Relaxed structures: Zn4SSe3

Biaxial strain was applied to Zn4SSe3 in the (0001) plane. Positive strain is tensile. The atoms and the rest of the lattice relaxed, so that the only stress is the imposed one.

Zn4SSe3 (P3m1), relaxed in optB86b-vdW (VASP):
{"group": "P3m1", "cell": {"a": 3.966, "c": 13.055}, "sites": [["S", "1a", 0, 0, 0.9382], ["Se", "1a", 0, 0, 0.4367], ["Se", "1c", "2/3", "1/3", 0.1817], ["Se", "1c", "2/3", "1/3", 0.6916], ["Zn", "1a", 0, 0, 0.248], ["Zn", "1a", 0, 0, 0.7585], ["Zn", "1c", "2/3", "1/3", 0.5029], ["Zn", "1c", "2/3", "1/3", 0.9923]]}

Zn4SSe3 (P3m1), relaxed in r2SCAN+SOC (our DFT code):
{"group": "P3m1", "cell": {"a": 3.951, "c": 12.983}, "sites": [["S", "1a", 0, 0, 0.9382], ["Se", "1a", 0, 0, 0.4369], ["Se", "1c", "2/3", "1/3", 0.1821], ["Se", "1c", "2/3", "1/3", 0.6916], ["Zn", "1a", 0, 0, 0.2479], ["Zn", "1a", 0, 0, 0.7581], ["Zn", "1c", "2/3", "1/3", 0.5027], ["Zn", "1c", "2/3", "1/3", 0.9925]]}

Zn4SSe3 (P3m1), relaxed in LDA (CP2K):
{"group": "P3m1", "cell": {"a": 3.894, "c": 12.812}, "sites": [["S", "1a", 0, 0, 0.9384], ["Se", "1a", 0, 0, 0.4367], ["Se", "1c", "2/3", "1/3", 0.1817], ["Se", "1c", "2/3", "1/3", 0.6917], ["Zn", "1a", 0, 0, 0.2479], ["Zn", "1a", 0, 0, 0.7585], ["Zn", "1c", "2/3", "1/3", 0.5029], ["Zn", "1c", "2/3", "1/3", 0.9922]]}

Zn4SSe3 (P3m1), -0.5% biaxial strain in the (0001) plane, relaxed in r2SCAN (our DFT code):
{"group": "P3m1", "cell": {"a": 3.932, "c": 13.021}, "sites": [["S", "1a", 0, 0, 0.9379], ["Se", "1a", 0, 0, 0.4365], ["Se", "1c", "2/3", "1/3", 0.1817], ["Se", "1c", "2/3", "1/3", 0.6913], ["Zn", "1a", 0, 0, 0.2483], ["Zn", "1a", 0, 0, 0.7585], ["Zn", "1c", "2/3", "1/3", 0.5031], ["Zn", "1c", "2/3", "1/3", 0.9928]]}

Zn4SSe3 (P3m1), -0.5% biaxial strain in the (0001) plane, relaxed in PBEsol (our DFT code):
{"group": "P3m1", "cell": {"a": 3.908, "c": 12.948}, "sites": [["S", "1a", 0, 0, 0.938], ["Se", "1a", 0, 0, 0.4364], ["Se", "1c", "2/3", "1/3", 0.1815], ["Se", "1c", "2/3", "1/3", 0.6913], ["Zn", "1a", 0, 0, 0.2483], ["Zn", "1a", 0, 0, 0.7588], ["Zn", "1c", "2/3", "1/3", 0.5032], ["Zn", "1c", "2/3", "1/3", 0.9925]]}

Zn4SSe3 (P3m1), -0.5% biaxial strain in the (0001) plane, relaxed in r2SCAN+SOC (our DFT code):
{"group": "P3m1", "cell": {"a": 3.932, "c": 13.021}, "sites": [["S", "1a", 0, 0, 0.9379], ["Se", "1a", 0, 0, 0.4365], ["Se", "1c", "2/3", "1/3", 0.1817], ["Se", "1c", "2/3", "1/3", 0.6913], ["Zn", "1a", 0, 0, 0.2483], ["Zn", "1a", 0, 0, 0.7585], ["Zn", "1c", "2/3", "1/3", 0.5031], ["Zn", "1c", "2/3", "1/3", 0.9928]]}

Zn4SSe3 (P3m1), -0.5% biaxial strain in the (0001) plane, relaxed in HSE06 (our DFT code):
{"group": "P3m1", "cell": {"a": 3.958, "c": 13.091}, "sites": [["S", "1a", 0, 0, 0.938], ["Se", "1a", 0, 0, 0.4367], ["Se", "1c", "2/3", "1/3", 0.1818], ["Se", "1c", "2/3", "1/3", 0.6914], ["Zn", "1a", 0, 0, 0.2481], ["Zn", "1a", 0, 0, 0.7583], ["Zn", "1c", "2/3", "1/3", 0.5029], ["Zn", "1c", "2/3", "1/3", 0.9927]]}

Zn4SSe3 (P3m1), -1% biaxial strain in the (0001) plane, relaxed in r2SCAN (our DFT code):
{"group": "P3m1", "cell": {"a": 3.912, "c": 13.059}, "sites": [["S", "1a", 0, 0, 0.9376], ["Se", "1a", 0, 0, 0.4362], ["Se", "1c", "2/3", "1/3", 0.1813], ["Se", "1c", "2/3", "1/3", 0.6909], ["Zn", "1a", 0, 0, 0.2487], ["Zn", "1a", 0, 0, 0.7588], ["Zn", "1c", "2/3", "1/3", 0.5035], ["Zn", "1c", "2/3", "1/3", 0.9931]]}

Zn4SSe3 (P3m1), -1% biaxial strain in the (0001) plane, relaxed in PBEsol (our DFT code):
{"group": "P3m1", "cell": {"a": 3.888, "c": 12.988}, "sites": [["S", "1a", 0, 0, 0.9377], ["Se", "1a", 0, 0, 0.436], ["Se", "1c", "2/3", "1/3", 0.1811], ["Se", "1c", "2/3", "1/3", 0.6909], ["Zn", "1a", 0, 0, 0.2487], ["Zn", "1a", 0, 0, 0.7591], ["Zn", "1c", "2/3", "1/3", 0.5036], ["Zn", "1c", "2/3", "1/3", 0.9928]]}

Zn4SSe3 (P3m1), -1% biaxial strain in the (0001) plane, relaxed in r2SCAN+SOC (our DFT code):
{"group": "P3m1", "cell": {"a": 3.912, "c": 13.06}, "sites": [["S", "1a", 0, 0, 0.9376], ["Se", "1a", 0, 0, 0.4361], ["Se", "1c", "2/3", "1/3", 0.1813], ["Se", "1c", "2/3", "1/3", 0.6909], ["Zn", "1a", 0, 0, 0.2487], ["Zn", "1a", 0, 0, 0.7589], ["Zn", "1c", "2/3", "1/3", 0.5035], ["Zn", "1c", "2/3", "1/3", 0.9931]]}

Zn4SSe3 (P3m1), -1% biaxial strain in the (0001) plane, relaxed in HSE06 (our DFT code):
{"group": "P3m1", "cell": {"a": 3.938, "c": 13.13}, "sites": [["S", "1a", 0, 0, 0.9377], ["Se", "1a", 0, 0, 0.4363], ["Se", "1c", "2/3", "1/3", 0.1815], ["Se", "1c", "2/3", "1/3", 0.6911], ["Zn", "1a", 0, 0, 0.2485], ["Zn", "1a", 0, 0, 0.7587], ["Zn", "1c", "2/3", "1/3", 0.5033], ["Zn", "1c", "2/3", "1/3", 0.993]]}

Zn4SSe3 (P3m1), -1.5% biaxial strain in the (0001) plane, relaxed in r2SCAN (our DFT code):
{"group": "P3m1", "cell": {"a": 3.892, "c": 13.098}, "sites": [["S", "1a", 0, 0, 0.9372], ["Se", "1a", 0, 0, 0.4358], ["Se", "1c", "2/3", "1/3", 0.1809], ["Se", "1c", "2/3", "1/3", 0.6906], ["Zn", "1a", 0, 0, 0.249], ["Zn", "1a", 0, 0, 0.7592], ["Zn", "1c", "2/3", "1/3", 0.5039], ["Zn", "1c", "2/3", "1/3", 0.9934]]}

Zn4SSe3 (P3m1), -1.5% biaxial strain in the (0001) plane, relaxed in PBEsol (our DFT code):
{"group": "P3m1", "cell": {"a": 3.869, "c": 13.028}, "sites": [["S", "1a", 0, 0, 0.9374], ["Se", "1a", 0, 0, 0.4357], ["Se", "1c", "2/3", "1/3", 0.1807], ["Se", "1c", "2/3", "1/3", 0.6905], ["Zn", "1a", 0, 0, 0.2491], ["Zn", "1a", 0, 0, 0.7595], ["Zn", "1c", "2/3", "1/3", 0.504], ["Zn", "1c", "2/3", "1/3", 0.9932]]}

Zn4SSe3 (P3m1), -1.5% biaxial strain in the (0001) plane, relaxed in optB86b-vdW (VASP):
{"group": "P3m1", "cell": {"a": 3.907, "c": 13.175}, "sites": [["S", "1a", 0, 0, 0.9372], ["Se", "1a", 0, 0, 0.4356], ["Se", "1c", "2/3", "1/3", 0.1805], ["Se", "1c", "2/3", "1/3", 0.6905], ["Zn", "1a", 0, 0, 0.2492], ["Zn", "1a", 0, 0, 0.7596], ["Zn", "1c", "2/3", "1/3", 0.5042], ["Zn", "1c", "2/3", "1/3", 0.9932]]}

Zn4SSe3 (P3m1), -1.5% biaxial strain in the (0001) plane, relaxed in r2SCAN+SOC (our DFT code):
{"group": "P3m1", "cell": {"a": 3.892, "c": 13.099}, "sites": [["S", "1a", 0, 0, 0.9372], ["Se", "1a", 0, 0, 0.4358], ["Se", "1c", "2/3", "1/3", 0.1809], ["Se", "1c", "2/3", "1/3", 0.6906], ["Zn", "1a", 0, 0, 0.249], ["Zn", "1a", 0, 0, 0.7592], ["Zn", "1c", "2/3", "1/3", 0.5039], ["Zn", "1c", "2/3", "1/3", 0.9934]]}

Zn4SSe3 (P3m1), -1.5% biaxial strain in the (0001) plane, relaxed in HSE06 (our DFT code):
{"group": "P3m1", "cell": {"a": 3.919, "c": 13.17}, "sites": [["S", "1a", 0, 0, 0.9373], ["Se", "1a", 0, 0, 0.4359], ["Se", "1c", "2/3", "1/3", 0.1811], ["Se", "1c", "2/3", "1/3", 0.6907], ["Zn", "1a", 0, 0, 0.2489], ["Zn", "1a", 0, 0, 0.759], ["Zn", "1c", "2/3", "1/3", 0.5037], ["Zn", "1c", "2/3", "1/3", 0.9934]]}

Zn4SSe3 (P3m1), -1.5% biaxial strain in the (0001) plane, relaxed in LDA (CP2K):
{"group": "P3m1", "cell": {"a": 3.835, "c": 12.932}, "sites": [["S", "1a", 0, 0, 0.9374], ["Se", "1a", 0, 0, 0.4356], ["Se", "1c", "2/3", "1/3", 0.1805], ["Se", "1c", "2/3", "1/3", 0.6905], ["Zn", "1a", 0, 0, 0.2491], ["Zn", "1a", 0, 0, 0.7597], ["Zn", "1c", "2/3", "1/3", 0.5041], ["Zn", "1c", "2/3", "1/3", 0.9932]]}

Zn4SSe3 (P3m1), -1.5% biaxial strain in the (0001) plane, other dimensions held, relaxed in r2SCAN (our DFT code):
{"group": "P3m1", "cell": {"a": 3.892, "c": 12.983}, "sites": [["S", "1a", 0, 0, 0.9377], ["Se", "1a", 0, 0, 0.4361], ["Se", "1c", "2/3", "1/3", 0.1812], ["Se", "1c", "2/3", "1/3", 0.6909], ["Zn", "1a", 0, 0, 0.2487], ["Zn", "1a", 0, 0, 0.7589], ["Zn", "1c", "2/3", "1/3", 0.5035], ["Zn", "1c", "2/3", "1/3", 0.993]]}

Zn4SSe3 (P3m1), -1.5% biaxial strain in the (0001) plane, other dimensions held, relaxed in PBEsol (our DFT code):
{"group": "P3m1", "cell": {"a": 3.869, "c": 12.908}, "sites": [["S", "1a", 0, 0, 0.9379], ["Se", "1a", 0, 0, 0.436], ["Se", "1c", "2/3", "1/3", 0.181], ["Se", "1c", "2/3", "1/3", 0.6909], ["Zn", "1a", 0, 0, 0.2487], ["Zn", "1a", 0, 0, 0.7592], ["Zn", "1c", "2/3", "1/3", 0.5036], ["Zn", "1c", "2/3", "1/3", 0.9927]]}

Zn4SSe3 (P3m1), -1.5% biaxial strain in the (0001) plane, other dimensions held, relaxed in r2SCAN+SOC (our DFT code):
{"group": "P3m1", "cell": {"a": 3.892, "c": 12.983}, "sites": [["S", "1a", 0, 0, 0.9377], ["Se", "1a", 0, 0, 0.4361], ["Se", "1c", "2/3", "1/3", 0.1812], ["Se", "1c", "2/3", "1/3", 0.6909], ["Zn", "1a", 0, 0, 0.2487], ["Zn", "1a", 0, 0, 0.7589], ["Zn", "1c", "2/3", "1/3", 0.5035], ["Zn", "1c", "2/3", "1/3", 0.993]]}

Zn4SSe3 (P3m1), -1.5% biaxial strain in the (0001) plane, other dimensions held, relaxed in HSE06 (our DFT code):
{"group": "P3m1", "cell": {"a": 3.919, "c": 13.052}, "sites": [["S", "1a", 0, 0, 0.9378], ["Se", "1a", 0, 0, 0.4362], ["Se", "1c", "2/3", "1/3", 0.1814], ["Se", "1c", "2/3", "1/3", 0.691], ["Zn", "1a", 0, 0, 0.2485], ["Zn", "1a", 0, 0, 0.7587], ["Zn", "1c", "2/3", "1/3", 0.5034], ["Zn", "1c", "2/3", "1/3", 0.993]]}
